Relaxed structures from a DFT study of Ta on B's site in BN (F-43m)

They can include metastable forms and reference structures, such as a clean host or a free molecule. Learned potentials proposed many of the starting structures, and made any amorphous part.

A periodic cell (B139N140Ta, charge +2), relaxed in r2SCAN:
280
Lattice="0 -10.829 -7.2194 10.829 7.2194 0 7.2194 0 10.829" pbc="T T T"
N 2.747 -8.083 -6.313
N 1.072 -9.757 -6.147
N 9.756 -4.68 -6.149
B 3.637 -9.016 -5.404
B 1.816 -7.192 -5.406
B 5.415 -7.219 -5.413
B 7.193 -5.422 -5.405
B 8.944 -3.607 -5.337
B 10.828 -1.725 -5.336
N 2.746 -9.923 -4.473
N 0.907 -8.082 -4.474
N 4.519 -8.119 -4.506
N 2.714 -6.31 -4.509
N 6.311 -6.319 -4.507
N 4.515 -4.509 -4.513
N 8.083 -4.514 -4.474
N 6.313 -2.702 -4.51
N 9.923 -2.704 -4.505
B 1.814 -9.013 -3.583
B 3.614 -7.215 -3.605
B 7.217 -7.222 -3.606
B 1.807 -5.414 -3.61
B 5.41 -5.412 -3.606
B 9.014 -5.422 -3.584
B 3.614 -3.612 -3.613
B 7.195 -3.604 -3.586
B 10.827 -3.608 -3.591
B 9.009 -1.79 -3.591
B 10.824 0.025 -3.585
N 2.711 -8.115 -2.7
N 6.32 -8.122 -2.705
N 4.513 -6.316 -2.706
N 8.119 -6.319 -2.701
N 2.713 -4.518 -2.709
N 6.309 -4.509 -2.699
N 9.924 -4.511 -2.705
N 4.518 -2.71 -2.71
N 8.116 -2.702 -2.701
N 11.729 -2.704 -2.707
N 6.314 -0.9 -2.706
N 9.921 -0.896 -2.701
N 8.116 0.902 -2.706
N 11.731 0.913 -2.697
B 3.61 -9.023 -1.805
B 5.417 -7.215 -1.809
B 3.614 -5.418 -1.803
B 7.218 -5.409 -1.804
B 10.831 -5.415 -1.802
B 1.815 -3.636 -1.812
B 5.416 -3.611 -1.799
B 9.021 -3.604 -1.798
B 12.63 -3.611 -1.806
B 3.636 -1.815 -1.813
B 7.215 -1.8 -1.797
B 10.824 -1.8 -1.799
B 5.418 0.002 -1.806
B 9.017 0.003 -1.798
B 12.633 0.005 -1.797
B 7.213 1.801 -1.807
B 10.825 1.804 -1.8
N 1.07 -1.071 -1.07
N 4.51 -8.116 -0.908
N 8.126 -8.119 -0.907
N 2.707 -6.314 -0.9
N 6.32 -6.308 -0.911
N 9.929 -6.315 -0.906
N 4.521 -4.52 -0.9
N 8.122 -4.508 -0.904
N 11.73 -4.511 -0.906
N 2.745 -2.746 -0.904
N 6.316 -2.707 -0.899
N 9.925 -2.703 -0.902
N 13.527 -2.707 -0.913
N 4.514 -0.905 -0.901
N 8.118 -0.9 -0.899
N 11.728 -0.899 -0.903
N 6.314 0.901 -0.902
N 9.923 0.904 -0.9
N 8.115 2.701 -0.904
N 11.731 2.706 -0.899
N 9.924 4.503 -0.903
B 5.408 -9.014 -0.027
B 3.607 -7.215 -0.002
B 7.225 -7.196 -0.025
B 5.42 -5.413 -0.002
B 9.029 -5.407 -0.005
B 12.63 -5.417 -0.006
B 3.634 -3.634 0.006
B 7.222 -3.607 0.003
B 10.828 -3.607 -0.002
B 14.415 -3.613 -0.026
B 1.883 -1.885 0.003
B 5.421 -1.808 0.005
B 9.022 -1.802 0.003
B 12.626 -1.803 -0.005
Ta 0.002 -0.001 0.001
B 3.629 -0.002 0.002
B 7.218 -0.001 0.003
B 10.825 0 0.002
B 5.414 1.802 -0.002
B 9.018 1.798 0.001
B 12.635 1.8 0.005
B 7.194 3.585 -0.003
B 10.827 3.59 0.002
B 8.944 5.336 -0.001
N 6.315 -8.084 0.863
N 4.51 -6.311 0.899
N 8.127 -6.311 0.896
N 11.731 -6.316 0.897
N 2.71 -4.516 0.907
N 6.321 -4.513 0.902
N 9.929 -4.508 0.899
N 13.531 -4.514 0.895
N 4.518 -2.714 0.908
N 8.123 -2.706 0.903
N 11.73 -2.705 0.899
N 15.304 -2.703 0.862
N 2.715 -0.906 0.905
N 6.317 -0.904 0.906
N 9.925 -0.901 0.903
N 13.528 -0.897 0.897
N 4.513 0.9 0.905
N 8.119 0.901 0.904
N 11.729 0.904 0.903
N 6.306 2.697 0.903
N 9.923 2.704 0.905
N 8.082 4.475 0.907
N 11.731 4.504 0.906
B 7.223 -8.947 1.725
B 16.166 -3.611 1.725
B 5.407 -7.193 1.794
B 9.039 -7.201 1.789
B 7.225 -5.408 1.801
B 10.833 -5.408 1.797
B 5.422 -3.614 1.81
B 9.027 -3.607 1.803
B 12.628 -3.609 1.798
B 3.629 -1.82 1.82
B 7.222 -1.807 1.807
B 10.828 -1.803 1.803
B 14.412 -1.794 1.793
B 5.421 -0.005 1.81
B 9.023 -0.002 1.806
B 12.627 0.003 1.805
B 7.215 1.797 1.807
B 10.828 1.799 1.809
B 14.438 1.805 1.809
B 9.012 3.582 1.815
B 12.645 3.592 1.819
B 1.884 -0.001 1.884
B 10.828 5.336 1.883
N 6.149 -9.759 2.537
N 8.125 -8.114 2.703
N 6.319 -6.315 2.705
N 9.933 -6.311 2.701
N 4.514 -4.515 2.709
N 8.125 -4.512 2.705
N 11.733 -4.509 2.703
N 15.332 -4.513 2.704
N 6.321 -2.711 2.709
N 9.928 -2.706 2.705
N 13.533 -2.705 2.703
N 4.519 -0.908 2.713
N 8.123 -0.904 2.709
N 11.73 -0.901 2.706
N 15.305 -0.865 2.7
N 6.317 0.899 2.711
N 9.926 0.901 2.708
N 13.528 0.91 2.708
N 8.116 2.699 2.713
N 11.731 2.704 2.712
N 9.92 4.475 2.745
N 13.54 4.507 2.711
N 11.731 6.316 2.715
B 9.104 -8.945 3.608
B 7.221 -7.2 3.607
B 10.854 -7.194 3.605
B 5.414 -5.412 3.611
B 9.03 -5.408 3.604
B 12.633 -5.41 3.604
B 7.223 -3.612 3.608
B 10.83 -3.607 3.605
B 14.419 -3.607 3.607
B 5.422 -1.812 3.613
B 9.026 -1.806 3.608
B 12.628 -1.801 3.608
B 16.165 -1.726 3.609
B 3.635 -0.005 3.634
B 7.222 -0.004 3.61
B 10.829 0 3.609
B 14.416 0.023 3.611
B 5.422 1.803 3.615
B 9.024 1.797 3.613
B 12.632 1.804 3.613
B 10.831 3.586 3.633
B 14.444 3.602 3.615
B 12.646 5.4 3.626
N 8.125 -6.316 4.509
N 11.742 -6.306 4.511
N 6.318 -4.515 4.51
N 9.93 -4.512 4.508
N 13.535 -4.509 4.511
N 4.514 -2.713 4.512
N 8.124 -2.711 4.511
N 11.733 -2.706 4.509
N 15.333 -2.704 4.512
N 6.321 -0.907 4.514
N 9.928 -0.903 4.511
N 13.533 -0.898 4.511
N 17.145 -0.895 4.512
N 4.523 0.901 4.523
N 8.123 0.899 4.514
N 11.732 0.902 4.512
N 15.338 0.906 4.513
N 9.927 2.698 4.52
N 13.536 2.705 4.513
N 11.733 4.508 4.516
N 13.539 6.313 4.516
B 7.218 -5.415 5.411
B 10.834 -5.407 5.413
B 5.413 -3.616 5.41
B 9.027 -3.614 5.406
B 12.629 -3.604 5.415
B 7.221 -1.812 5.408
B 10.832 -1.805 5.407
B 14.421 -1.791 5.425
B 5.42 -0.005 5.413
B 9.029 -0.001 5.408
B 12.633 0.003 5.412
B 16.23 0.017 5.426
B 7.224 1.805 5.41
B 10.832 1.802 5.413
B 14.435 1.807 5.417
B 9.028 3.609 5.415
B 12.637 3.606 5.416
B 14.44 5.405 5.413
N 8.123 -4.523 6.307
N 6.316 -2.715 6.311
N 9.932 -2.713 6.309
N 8.124 -0.906 6.313
N 11.739 -0.902 6.308
N 15.336 -0.899 6.32
N 6.321 0.902 6.315
N 9.932 0.902 6.313
N 13.535 0.903 6.316
N 17.142 0.906 6.32
N 11.732 2.707 6.315
N 15.339 2.706 6.316
N 13.536 4.509 6.315
N 15.339 6.312 6.312
B 7.216 -3.635 7.195
B 9.035 -1.817 7.192
B 12.634 -1.801 7.219
B 7.222 -0.002 7.199
B 10.852 0.001 7.196
B 14.432 0.005 7.224
B 9.039 1.816 7.201
B 12.636 1.807 7.215
B 16.235 1.804 7.22
B 10.834 3.614 7.212
B 14.434 3.604 7.214
B 16.232 5.399 7.201
N 8.127 -2.747 8.084
N 6.316 -0.906 8.113
N 9.965 -0.909 8.085
N 8.126 0.902 8.113
N 11.735 0.904 8.117
N 9.931 2.71 8.116
N 13.535 2.707 8.118
N 17.142 2.702 8.12
N 15.337 4.508 8.118
B 7.218 -1.885 8.946
B 9.103 -0.001 8.946
B 10.846 1.817 9.01
B 12.633 3.61 9.015
B 16.229 3.592 9.012
B 14.421 5.403 9.009
N 9.935 0.902 9.925
N 11.735 2.71 9.922
N 13.532 4.51 9.922

A periodic cell (B139N140Ta, atomic moments summing to 1.6 μB), relaxed in r2SCAN:
280
Lattice="0 -10.829 -7.2194 10.829 7.2194 0 7.2194 0 10.829" pbc="T T T"
N 2.762 -8.07 -6.309
N 1.107 -9.724 -6.115
N 9.721 -4.717 -6.111
B 3.635 -9.013 -5.399
B 1.821 -7.194 -5.404
B 5.416 -7.22 -5.41
B 7.196 -5.427 -5.4
B 8.963 -3.646 -5.354
B 10.867 -1.743 -5.356
N 2.759 -9.918 -4.458
N 0.911 -8.067 -4.461
N 4.523 -8.117 -4.5
N 2.72 -6.306 -4.508
N 6.309 -6.323 -4.501
N 4.52 -4.51 -4.515
N 8.07 -4.52 -4.459
N 6.318 -2.704 -4.514
N 9.929 -2.709 -4.508
B 1.816 -9.008 -3.585
B 3.616 -7.213 -3.604
B 7.216 -7.225 -3.6
B 1.81 -5.413 -3.611
B 5.413 -5.413 -3.605
B 9.01 -5.428 -3.583
B 3.62 -3.613 -3.616
B 7.198 -3.61 -3.588
B 10.826 -3.607 -3.606
B 9.022 -1.801 -3.607
B 10.831 0.027 -3.588
N 2.712 -8.109 -2.697
N 6.319 -8.124 -2.7
N 4.514 -6.314 -2.705
N 8.115 -6.325 -2.693
N 2.719 -4.52 -2.714
N 6.308 -4.51 -2.696
N 9.922 -4.513 -2.702
N 4.526 -2.714 -2.715
N 8.118 -2.703 -2.702
N 11.728 -2.702 -2.706
N 6.319 -0.902 -2.71
N 9.923 -0.895 -2.703
N 8.119 0.902 -2.709
N 11.732 0.92 -2.695
B 3.608 -9.018 -1.804
B 5.415 -7.214 -1.807
B 3.615 -5.416 -1.804
B 7.216 -5.411 -1.802
B 10.828 -5.416 -1.802
B 1.82 -3.632 -1.817
B 5.418 -3.613 -1.801
B 9.023 -3.607 -1.803
B 12.627 -3.608 -1.809
B 3.637 -1.819 -1.819
B 7.219 -1.802 -1.803
B 10.825 -1.799 -1.805
B 5.418 -0.001 -1.807
B 9.02 0.003 -1.803
B 12.633 0.011 -1.799
B 7.217 1.802 -1.807
B 10.827 1.812 -1.8
N 1.107 -1.106 -1.105
N 4.506 -8.11 -0.911
N 8.125 -8.123 -0.902
N 2.705 -6.309 -0.901
N 6.318 -6.305 -0.912
N 9.927 -6.319 -0.901
N 4.524 -4.521 -0.901
N 8.122 -4.509 -0.902
N 11.728 -4.511 -0.904
N 2.76 -2.758 -0.91
N 6.318 -2.707 -0.9
N 9.925 -2.704 -0.902
N 13.52 -2.703 -0.917
N 4.518 -0.906 -0.904
N 8.12 -0.9 -0.9
N 11.725 -0.895 -0.904
N 6.316 0.9 -0.902
N 9.922 0.906 -0.9
N 8.116 2.701 -0.903
N 11.732 2.709 -0.901
N 9.929 4.507 -0.898
B 5.402 -9.009 -0.024
B 3.603 -7.209 -0.004
B 7.219 -7.197 -0.022
B 5.418 -5.411 -0.004
B 9.027 -5.412 -0.001
B 12.631 -5.416 -0.003
B 3.632 -3.631 0
B 7.221 -3.608 0.001
B 10.828 -3.607 -0.003
B 14.414 -3.606 -0.025
B 1.865 -1.865 -0.036
B 5.417 -1.806 0.002
B 9.023 -1.802 0.001
B 12.624 -1.799 -0.008
B 3.615 -0.003 0.002
B 7.217 -0.001 0.002
B 10.824 0.005 0
B 5.411 1.798 0.001
B 9.019 1.803 0.002
B 12.631 1.81 0.002
B 7.195 3.585 0.003
B 10.827 3.608 0.003
B 8.962 5.353 0.038
N 15.288 -2.696 0.848
N 6.31 -8.068 0.851
N 4.504 -6.302 0.895
N 8.125 -6.311 0.899
N 11.731 -6.318 0.899
N 2.706 -4.511 0.905
N 6.32 -4.511 0.902
N 9.929 -4.509 0.9
N 13.53 -4.512 0.896
N 4.518 -2.71 0.906
N 8.123 -2.706 0.903
N 11.729 -2.704 0.898
N 2.713 -0.9 0.9
N 6.317 -0.904 0.906
N 9.924 -0.9 0.902
N 13.521 -0.89 0.892
N 4.514 0.9 0.907
N 8.118 0.9 0.906
N 11.725 0.908 0.902
N 6.303 2.692 0.906
N 9.92 2.704 0.907
N 8.068 4.459 0.913
N 11.725 4.509 0.901
B 7.183 -8.963 1.742
B 16.182 -3.571 1.741
B 5.401 -7.191 1.79
B 9.028 -7.217 1.802
B 7.222 -5.412 1.803
B 10.832 -5.412 1.8
B 5.417 -3.61 1.807
B 9.026 -3.609 1.803
B 12.632 -3.607 1.799
B 3.613 -1.807 1.808
B 7.22 -1.806 1.807
B 10.828 -1.802 1.802
B 14.412 -1.788 1.787
B 5.415 -0.004 1.81
B 9.022 -0.001 1.807
B 12.624 0.01 1.802
B 7.212 1.795 1.81
B 10.824 1.806 1.808
B 14.432 1.813 1.805
B 9.008 3.583 1.821
B 12.631 3.61 1.808
B 1.865 0.038 1.866
B 10.789 5.354 1.868
N 6.112 -9.72 2.5
N 8.12 -8.117 2.709
N 6.316 -6.311 2.703
N 9.934 -6.312 2.703
N 4.51 -4.51 2.707
N 8.125 -4.512 2.705
N 11.735 -4.51 2.702
N 15.336 -4.507 2.709
N 6.32 -2.709 2.709
N 9.929 -2.707 2.705
N 13.533 -2.702 2.7
N 4.517 -0.906 2.714
N 8.122 -0.904 2.709
N 11.729 -0.899 2.704
N 15.289 -0.847 2.694
N 6.316 0.896 2.714
N 9.924 0.901 2.71
N 13.521 0.919 2.705
N 8.112 2.692 2.719
N 11.726 2.707 2.712
N 13.534 4.513 2.708
N 11.726 6.321 2.714
N 9.914 4.46 2.762
B 9.087 -8.965 3.647
B 7.222 -7.215 3.606
B 10.855 -7.197 3.611
B 5.413 -5.411 3.608
B 9.03 -5.414 3.605
B 12.641 -5.409 3.607
B 7.222 -3.612 3.608
B 10.834 -3.609 3.604
B 14.437 -3.606 3.607
Ta 18.042 -3.609 3.609
B 5.417 -1.809 3.612
B 9.027 -1.807 3.608
B 12.635 -1.801 3.604
B 16.183 -1.741 3.568
B 3.632 0.002 3.635
B 7.22 -0.005 3.614
B 10.829 0 3.609
B 14.415 0.026 3.603
B 5.421 1.804 3.62
B 9.022 1.795 3.619
B 12.627 1.81 3.61
B 10.823 3.586 3.635
B 14.437 3.61 3.61
B 12.633 5.413 3.614
N 8.127 -6.315 4.508
N 11.748 -6.304 4.512
N 6.318 -4.513 4.509
N 9.934 -4.513 4.506
N 13.538 -4.51 4.512
N 4.511 -2.71 4.511
N 8.125 -2.711 4.509
N 11.737 -2.707 4.505
N 15.338 -2.708 4.505
N 6.319 -0.906 4.515
N 9.93 -0.905 4.51
N 13.535 -0.897 4.507
N 17.15 -0.895 4.505
N 4.525 0.903 4.529
N 8.122 0.896 4.517
N 11.731 0.902 4.512
N 15.337 0.91 4.511
N 9.925 2.692 4.528
N 13.534 2.71 4.512
N 11.73 4.508 4.519
N 13.537 6.315 4.517
B 7.221 -5.419 5.407
B 10.84 -5.408 5.413
B 5.413 -3.612 5.411
B 9.03 -3.617 5.404
B 12.639 -3.607 5.411
B 7.222 -1.81 5.413
B 10.838 -1.807 5.404
B 14.439 -1.801 5.411
B 5.42 -0.002 5.421
B 9.028 -0.005 5.415
B 12.639 0.001 5.408
B 16.242 0.005 5.413
B 7.222 1.802 5.419
B 10.83 1.799 5.419
B 14.438 1.808 5.414
B 9.025 3.603 5.422
B 12.634 3.609 5.417
B 14.438 5.411 5.415
N 8.126 -4.526 6.301
N 6.317 -2.713 6.31
N 9.939 -2.717 6.301
N 8.127 -0.909 6.313
N 11.748 -0.904 6.301
N 15.342 -0.901 6.313
N 6.319 0.903 6.318
N 9.932 0.898 6.316
N 13.539 0.903 6.314
N 17.144 0.908 6.317
N 11.732 2.705 6.319
N 15.339 2.709 6.316
N 13.536 4.511 6.318
N 15.339 6.314 6.313
B 7.223 -3.634 7.194
B 9.041 -1.821 7.192
B 12.642 -1.804 7.212
B 7.223 -0.002 7.217
B 10.854 -0.006 7.196
B 14.439 0.001 7.217
B 9.028 1.802 7.219
B 12.637 1.805 7.218
B 16.24 1.806 7.218
B 10.83 3.608 7.219
B 14.439 3.61 7.219
B 16.243 5.412 7.215
N 8.132 -2.761 8.069
N 6.321 -0.9 8.116
N 9.982 -0.914 8.07
N 8.121 0.896 8.118
N 11.739 0.901 8.117
N 9.928 2.704 8.122
N 13.538 2.707 8.119
N 17.143 2.704 8.119
N 15.342 4.513 8.122
B 7.258 -1.866 8.964
B 9.087 -0.04 8.964
B 10.834 1.804 9.022
B 12.635 3.609 9.02
B 16.241 3.607 9.023
B 14.436 5.414 9.021
N 9.935 0.896 9.93
N 11.737 2.708 9.924
N 13.533 4.51 9.924

A periodic cell (B139N140Ta, charge +1, atomic moments summing to 0.8 μB), relaxed in r2SCAN:
280
Lattice="0 -10.829 -7.2194 10.829 7.2194 0 7.2194 0 10.829" pbc="T T T"
N 2.758 -8.079 -6.31
N 1.109 -9.754 -6.133
N 9.72 -4.685 -6.134
B 3.64 -9.015 -5.4
B 1.82 -7.196 -5.406
B 5.416 -7.22 -5.41
B 7.192 -5.425 -5.401
B 10.849 -1.744 -5.353
B 8.945 -3.629 -5.342
N 2.758 -9.922 -4.462
N 0.91 -8.083 -4.473
N 4.522 -8.118 -4.502
N 2.716 -6.309 -4.507
N 6.309 -6.322 -4.502
N 4.516 -4.511 -4.512
N 8.071 -4.517 -4.463
N 6.314 -2.704 -4.511
N 9.925 -2.71 -4.508
B 1.817 -9.014 -3.584
B 3.615 -7.215 -3.603
B 7.216 -7.224 -3.602
B 1.808 -5.413 -3.61
B 5.411 -5.414 -3.603
B 9.01 -5.424 -3.583
B 3.617 -3.612 -3.614
B 7.195 -3.608 -3.585
B 10.827 -3.608 -3.599
B 9.016 -1.797 -3.601
B 10.828 0.021 -3.59
N 2.711 -8.113 -2.698
N 6.32 -8.124 -2.701
N 4.513 -6.316 -2.704
N 8.117 -6.323 -2.697
N 2.715 -4.518 -2.711
N 6.308 -4.512 -2.695
N 9.923 -4.512 -2.704
N 4.523 -2.713 -2.712
N 8.117 -2.704 -2.702
N 11.729 -2.705 -2.707
N 6.318 -0.901 -2.708
N 9.923 -0.897 -2.703
N 8.119 0.902 -2.708
N 11.732 0.913 -2.698
B 3.609 -9.022 -1.803
B 5.416 -7.216 -1.806
B 3.614 -5.417 -1.802
B 7.217 -5.412 -1.8
B 10.829 -5.416 -1.802
B 1.819 -3.631 -1.813
B 5.418 -3.613 -1.799
B 9.022 -3.607 -1.8
B 12.629 -3.611 -1.807
B 3.64 -1.817 -1.816
B 7.218 -1.802 -1.8
B 10.824 -1.801 -1.802
B 5.42 0.001 -1.807
B 9.02 0.003 -1.801
B 12.632 0.007 -1.798
B 7.217 1.802 -1.807
B 10.827 1.808 -1.801
N 1.106 -1.074 -1.082
N 4.508 -8.114 -0.908
N 8.125 -8.123 -0.902
N 2.706 -6.312 -0.9
N 6.318 -6.31 -0.908
N 9.928 -6.318 -0.902
N 4.523 -4.521 -0.9
N 8.122 -4.51 -0.901
N 11.728 -4.512 -0.905
N 2.756 -2.751 -0.906
N 6.319 -2.708 -0.899
N 9.925 -2.705 -0.902
N 13.522 -2.706 -0.915
N 4.519 -0.905 -0.903
N 8.12 -0.901 -0.9
N 11.726 -0.898 -0.904
N 6.317 0.9 -0.902
N 9.924 0.905 -0.901
N 8.117 2.703 -0.904
N 11.732 2.709 -0.9
N 9.927 4.511 -0.898
B 5.403 -9.014 -0.023
B 3.604 -7.213 -0.002
B 7.222 -7.201 -0.018
B 5.42 -5.413 -0.001
B 9.027 -5.412 -0.001
B 12.63 -5.417 -0.005
B 3.634 -3.632 0.003
B 7.222 -3.609 0.003
B 10.827 -3.608 -0.002
B 14.412 -3.61 -0.025
B 1.878 -1.873 -0.019
B 5.421 -1.808 0.004
B 9.023 -1.803 0.002
B 12.624 -1.801 -0.006
Ta 0.005 0.001 0.003
B 3.627 -0.002 0.002
B 7.219 -0.001 0.002
B 10.825 0.003 0.001
B 5.415 1.8 0
B 9.019 1.802 0.001
B 12.633 1.806 0.003
B 7.195 3.587 0
B 10.827 3.602 0.002
B 8.949 5.347 0.021
N 6.311 -8.084 0.865
N 4.507 -6.308 0.898
N 8.125 -6.314 0.9
N 11.731 -6.318 0.898
N 2.708 -4.512 0.906
N 6.321 -4.513 0.904
N 9.928 -4.511 0.9
N 13.528 -4.514 0.896
N 4.521 -2.713 0.907
N 8.124 -2.707 0.904
N 11.728 -2.705 0.899
N 15.29 -2.701 0.853
N 2.721 -0.905 0.905
N 6.319 -0.904 0.906
N 9.925 -0.901 0.902
N 13.522 -0.893 0.895
N 4.517 0.9 0.907
N 8.12 0.901 0.905
N 11.726 0.907 0.902
N 6.306 2.695 0.905
N 9.922 2.706 0.905
N 8.072 4.468 0.91
N 11.728 4.512 0.9
B 7.201 -8.966 1.743
B 16.166 -3.59 1.731
B 5.402 -7.195 1.795
B 9.033 -7.213 1.798
B 7.223 -5.412 1.804
B 10.831 -5.412 1.799
B 5.421 -3.613 1.809
B 9.026 -3.609 1.804
B 12.628 -3.609 1.799
B 3.624 -1.814 1.815
B 7.222 -1.807 1.807
B 10.827 -1.803 1.803
B 14.408 -1.792 1.79
B 5.42 -0.005 1.81
B 9.023 -0.001 1.807
B 12.624 0.007 1.803
B 7.215 1.796 1.809
B 10.826 1.804 1.808
B 14.435 1.809 1.807
B 9.009 3.585 1.817
B 12.638 3.604 1.813
B 1.883 0.019 1.879
B 10.808 5.355 1.867
N 6.112 -9.754 2.523
N 8.122 -8.122 2.711
N 6.317 -6.316 2.705
N 9.932 -6.314 2.704
N 4.513 -4.513 2.709
N 8.125 -4.513 2.706
N 11.732 -4.511 2.704
N 15.328 -4.512 2.705
N 6.322 -2.71 2.71
N 9.928 -2.707 2.706
N 13.53 -2.704 2.702
N 4.521 -0.907 2.715
N 8.123 -0.904 2.709
N 11.729 -0.9 2.706
N 15.293 -0.857 2.698
N 6.318 0.898 2.713
N 9.925 0.902 2.709
N 13.523 0.915 2.706
N 8.115 2.697 2.716
N 11.729 2.708 2.711
N 9.917 4.475 2.747
N 13.538 4.511 2.71
N 11.729 6.321 2.712
B 9.101 -8.957 3.63
B 7.221 -7.211 3.608
B 10.855 -7.198 3.609
B 5.414 -5.413 3.61
B 9.029 -5.413 3.606
B 12.635 -5.411 3.607
B 7.223 -3.612 3.609
B 10.831 -3.609 3.606
B 14.423 -3.608 3.608
B 5.421 -1.811 3.614
B 9.027 -1.806 3.609
B 12.63 -1.801 3.607
B 16.169 -1.736 3.587
B 3.636 -0.002 3.636
B 7.222 -0.004 3.613
B 10.829 0.001 3.609
B 14.415 0.023 3.608
B 5.423 1.803 3.619
B 9.024 1.797 3.615
B 12.63 1.808 3.611
B 10.827 3.591 3.63
B 14.441 3.606 3.613
B 12.639 5.407 3.619
N 8.126 -6.318 4.51
N 11.744 -6.306 4.513
N 6.318 -4.515 4.511
N 9.931 -4.514 4.508
N 13.534 -4.511 4.513
N 4.513 -2.711 4.512
N 8.125 -2.711 4.511
N 11.733 -2.707 4.508
N 15.329 -2.706 4.511
N 6.321 -0.906 4.515
N 9.929 -0.903 4.511
N 13.532 -0.897 4.509
N 17.148 -0.901 4.506
N 4.525 0.902 4.527
N 8.123 0.898 4.516
N 11.731 0.903 4.511
N 15.338 0.906 4.512
N 9.926 2.698 4.522
N 13.536 2.708 4.513
N 11.731 4.509 4.516
N 13.539 6.313 4.516
B 7.22 -5.417 5.41
B 10.836 -5.409 5.414
B 5.414 -3.613 5.412
B 9.028 -3.615 5.407
B 12.632 -3.606 5.414
B 7.222 -1.81 5.412
B 10.836 -1.805 5.407
B 14.428 -1.796 5.418
B 5.42 -0.004 5.418
B 9.029 -0.002 5.413
B 12.637 0.003 5.409
B 16.237 0.008 5.419
B 7.224 1.803 5.416
B 10.831 1.802 5.416
B 14.437 1.807 5.416
B 9.026 3.606 5.42
B 12.635 3.608 5.417
B 14.439 5.408 5.415
N 8.124 -4.523 6.307
N 6.317 -2.713 6.313
N 9.935 -2.714 6.306
N 8.126 -0.906 6.315
N 11.745 -0.902 6.304
N 15.339 -0.901 6.316
N 6.319 0.902 6.319
N 9.932 0.901 6.314
N 13.538 0.903 6.315
N 17.144 0.905 6.318
N 11.733 2.707 6.317
N 15.34 2.707 6.317
N 13.536 4.509 6.317
N 15.339 6.313 6.314
B 7.221 -3.63 7.199
B 9.04 -1.816 7.194
B 12.639 -1.803 7.216
B 7.222 -0.002 7.21
B 10.856 -0.001 7.195
B 14.437 0.003 7.22
B 9.033 1.808 7.212
B 12.638 1.807 7.216
B 16.239 1.805 7.219
B 10.832 3.611 7.216
B 14.437 3.607 7.217
B 16.238 5.406 7.211
N 8.131 -2.746 8.084
N 6.318 -0.901 8.118
N 9.979 -0.91 8.075
N 8.124 0.897 8.118
N 11.74 0.903 8.117
N 9.93 2.706 8.12
N 13.538 2.707 8.119
N 17.144 2.705 8.12
N 15.34 4.511 8.121
B 7.24 -1.864 8.964
B 9.103 -0.022 8.953
B 10.843 1.81 9.016
B 12.634 3.609 9.018
B 16.236 3.602 9.019
B 14.426 5.408 9.015
N 9.942 0.901 9.926
N 11.738 2.709 9.924
N 13.531 4.509 9.923

A periodic cell (B63N64Ta, charge +2), relaxed in HSE06:
128
Lattice="-7.2194 0 7.2194 0 7.2194 7.2194 -7.2194 7.2194 0" pbc="T T T"
B -1.873 1.871 0.001
B -3.61 3.609 0.005
B -5.347 5.346 0.001
Ta -7.22 7.218 0.032
B -3.621 1.812 1.813
B -5.407 3.598 1.813
B -1.814 3.619 1.813
B -3.599 5.405 1.813
N -2.709 2.707 2.706
N -4.512 4.51 2.706
N -6.319 6.317 2.707
N -8.121 8.119 2.707
B -3.612 0.004 3.611
B -5.407 1.813 3.598
B -1.814 1.813 3.619
B -7.215 3.607 3.611
B -3.61 3.609 3.61
B -0.005 3.61 3.611
B -9.028 5.41 3.628
B -5.406 5.405 3.62
B -1.814 5.405 3.598
B -7.22 7.218 3.626
B -3.609 7.213 3.611
B -5.411 9.027 3.628
N -4.511 2.708 4.508
N -6.315 4.512 4.51
N -2.709 4.51 4.508
N -8.122 6.316 4.512
N -4.514 6.313 4.51
N -9.926 8.123 4.51
N -6.318 8.121 4.512
N -8.125 9.925 4.51
B -5.349 0.003 5.345
B -0.004 5.348 5.345
B -1.872 7.214 5.345
B -3.599 1.813 5.405
B -9.027 3.624 5.412
B -5.406 3.619 5.405
B -1.814 3.598 5.406
B -10.815 5.412 5.412
B -7.217 5.417 5.417
B -3.621 5.405 5.406
B -9.022 7.222 5.417
B -5.418 7.215 5.417
B -7.223 9.02 5.417
B -3.625 9.025 5.412
B -5.413 10.813 5.412
N -6.316 2.712 6.314
N -8.122 4.513 6.315
N -4.513 4.512 6.312
N -9.925 6.316 6.315
N -6.318 6.316 6.315
N -2.714 6.314 6.314
N -11.726 8.122 6.314
N -8.122 8.12 6.315
N -4.515 8.12 6.315
N -9.926 9.925 6.312
N -6.318 9.924 6.315
N -8.124 11.725 6.314
B -5.342 1.877 7.216
B -7.218 3.625 7.218
B -3.61 3.609 7.214
B -1.879 5.341 7.216
B -9.021 5.417 7.222
B -5.418 5.416 7.216
B -10.813 7.22 7.218
B -7.22 7.218 7.219
B -3.627 7.217 7.218
B -9.022 9.021 7.216
B -5.418 9.02 7.222
B -7.221 10.812 7.218
N -8.121 2.71 8.119
N -9.927 4.511 8.121
N -6.317 4.513 8.119
N -11.727 6.317 8.12
N -8.122 6.316 8.119
N -4.515 6.316 8.12
N -9.925 8.121 8.119
N -6.318 8.12 8.119
N -2.712 8.12 8.12
N -8.123 9.924 8.12
N -4.513 9.925 8.121
N -11.703 9.955 8.122
N -9.957 11.701 8.122
N -6.319 11.726 8.119
N -13.361 8.295 8.283
N -8.298 13.361 8.283
B -5.411 3.627 9.028
B -7.223 5.417 9.021
B -3.628 5.41 9.028
B -9.022 7.216 9.021
B -5.418 7.221 9.021
B -10.811 9.027 9.028
B -7.217 9.02 9.021
B -9.029 10.81 9.028
B -7.219 1.879 9.096
B -12.56 7.219 9.096
B -1.88 7.217 9.096
B -7.221 12.558 9.096
N -8.125 4.511 9.923
N -9.927 6.313 9.923
N -6.317 6.316 9.922
N -8.122 8.121 9.922
N -4.513 8.123 9.923
N -9.926 9.925 9.926
N -6.315 9.926 9.923
N -11.733 11.731 9.926
N -11.703 8.123 9.953
N -13.535 9.954 9.953
N -8.124 11.701 9.954
N -9.956 13.533 9.954
B -5.413 5.411 10.814
B -7.22 7.218 10.812
B -9.027 9.025 10.814
B -10.83 10.828 10.83
N -8.124 6.314 11.721
N -9.952 8.121 11.705
N -6.315 8.123 11.721
N -11.732 9.926 11.732
N -8.123 9.95 11.705
N -13.537 11.706 11.705
N -9.927 11.73 11.732
N -11.708 13.535 11.705
B -7.216 9.089 12.564
N -8.272 8.268 13.373
N -13.388 13.388 13.373
N -9.951 9.949 13.534
N -11.708 11.707 13.534
